Relaxed structures: MoSi2C3

In MoSi2C3, one C atom in 24 (site 1 of 6) was replaced by B, N or P. All runs used one cell of 48 atoms, in which the atoms and the lattice relaxed.

MoSi2C3 (P3m1), relaxed in PBE (Quantum ESPRESSO):
{"group": "P3m1", "cell": {"a": 3.106, "c": 16.23}, "sites": [["C", "1a", 0, 0, 0.1195], ["C", "1a", 0, 0, 0.6186], ["C", "1b", "1/3", "2/3", 0.4626], ["C", "1b", "1/3", "2/3", 0.7735], ["C", "1c", "2/3", "1/3", 0.3071], ["C", "1c", "2/3", "1/3", 0.964], ["Mo", "1c", "2/3", "1/3", 0.177], ["Mo", "1c", "2/3", "1/3", 0.8327], ["Si", "1a", 0, 0, 0.5002], ["Si", "1a", 0, 0, 0.9988], ["Si", "1b", "1/3", "2/3", 0.3439], ["Si", "1b", "1/3", "2/3", 0.6559]]}

B substituting for C (site 1 of 6) in MoSi2C3 (P3m1), 1 in 24, relaxed in PBE (Quantum ESPRESSO):
{"group": "P3m1", "cell": {"a": 6.22, "c": 16.263}, "sites": [["B", "1a", 0, 0, 0.8714], ["C", "1a", 0, 0, 0.3814], ["C", "1b", "1/3", "2/3", 0.227], ["C", "1b", "1/3", "2/3", 0.5369], ["C", "1c", "2/3", "1/3", 0.0394], ["C", "1c", "2/3", "1/3", 0.6916], ["C", "3d", 0.1664, 0.3329, 0.6921], ["C", "3d", 0.1669, 0.3339, 0.0365], ["C", "3d", 0.3316, 0.1658, 0.2268], ["C", "3d", 0.3331, 0.1666, 0.5371], ["C", "3d", 0.5001, 0.0001, 0.3814], ["C", "3d", 0.5065, 0.0131, 0.883], ["Mo", "1c", "2/3", "1/3", 0.169], ["Mo", "1c", "2/3", "1/3", 0.8229], ["Mo", "3d", 0.1669, 0.3339, 0.1678], ["Mo", "3d", 0.1798, 0.3597, 0.8213], ["Si", "1a", 0, 0, 0.0022], ["Si", "1a", 0, 0, 0.4996], ["Si", "1b", "1/3", "2/3", 0.3442], ["Si", "1b", "1/3", "2/3", 0.6554], ["Si", "3d", 0, 0.5, 0.4996], ["Si", "3d", 0.3332, 0.1666, 0.3443], ["Si", "3d", 0.334, 0.167, 0.6558], ["Si", "3d", 0.5012, 0.0024, 0.0023]]}

N substituting for C (site 1 of 6) in MoSi2C3 (P3m1), 1 in 24, relaxed in PBE (Quantum ESPRESSO):
{"group": "P3m1", "cell": {"a": 6.202, "c": 16.222}, "sites": [["C", "1a", 0, 0, 0.3815], ["C", "1b", "1/3", "2/3", 0.2263], ["C", "1b", "1/3", "2/3", 0.5376], ["C", "1c", "2/3", "1/3", 0.0337], ["C", "1c", "2/3", "1/3", 0.6935], ["C", "3d", 0.0001, 0.5001, 0.3814], ["C", "3d", 0.0045, 0.5022, 0.879], ["C", "3d", 0.1667, 0.3333, 0.693], ["C", "3d", 0.1668, 0.3336, 0.0355], ["C", "3d", 0.3336, 0.1668, 0.5375], ["C", "3d", 0.3357, 0.1679, 0.2265], ["Mo", "1c", "2/3", "1/3", 0.1656], ["Mo", "1c", "2/3", "1/3", 0.823], ["Mo", "3d", 0.1616, 0.3232, 0.8233], ["Mo", "3d", 0.1658, 0.3316, 0.1672], ["N", "1a", 0, 0, 0.8888], ["Si", "1a", 0, 0, 0.0028], ["Si", "1a", 0, 0, 0.4998], ["Si", "1b", "1/3", "2/3", 0.3439], ["Si", "1b", "1/3", "2/3", 0.6565], ["Si", "3d", 0.0001, 0.5, 0.4998], ["Si", "3d", 0.0015, 0.5008, 0.0006], ["Si", "3d", 0.3326, 0.1663, 0.6562], ["Si", "3d", 0.3334, 0.1667, 0.344]]}

P substituting for C (site 1 of 6) in MoSi2C3 (P3m1), 1 in 24, relaxed in PBE (Quantum ESPRESSO):
{"group": "P3m1", "cell": {"a": 6.232, "c": 16.407}, "sites": [["C", "1a", 0, 0, 0.3811], ["C", "1b", "1/3", "2/3", 0.2269], ["C", "1b", "1/3", "2/3", 0.5347], ["C", "1c", "2/3", "1/3", 0.0396], ["C", "1c", "2/3", "1/3", 0.6913], ["C", "3d", 0.0005, 0.5003, 0.381], ["C", "3d", 0.1663, 0.3326, 0.6871], ["C", "3d", 0.1723, 0.3445, 0.0404], ["C", "3d", 0.3341, 0.167, 0.5354], ["C", "3d", 0.3418, 0.1709, 0.2285], ["C", "3d", 0.5065, 0.013, 0.8829], ["Mo", "1c", "2/3", "1/3", 0.1686], ["Mo", "1c", "2/3", "1/3", 0.8242], ["Mo", "3d", 0.1622, 0.3244, 0.1697], ["Mo", "3d", 0.1894, 0.3789, 0.8144], ["P", "1a", 0, 0, 0.8838], ["Si", "1a", 0, 0, 0.0305], ["Si", "1a", 0, 0, 0.4986], ["Si", "1b", "1/3", "2/3", 0.3431], ["Si", "1b", "1/3", "2/3", 0.6521], ["Si", "3d", 0.0003, 0.5002, 0.4981], ["Si", "3d", 0.3342, 0.1671, 0.3447], ["Si", "3d", 0.3348, 0.1674, 0.6533], ["Si", "3d", 0.5016, 0.0032, 0.0012]]}
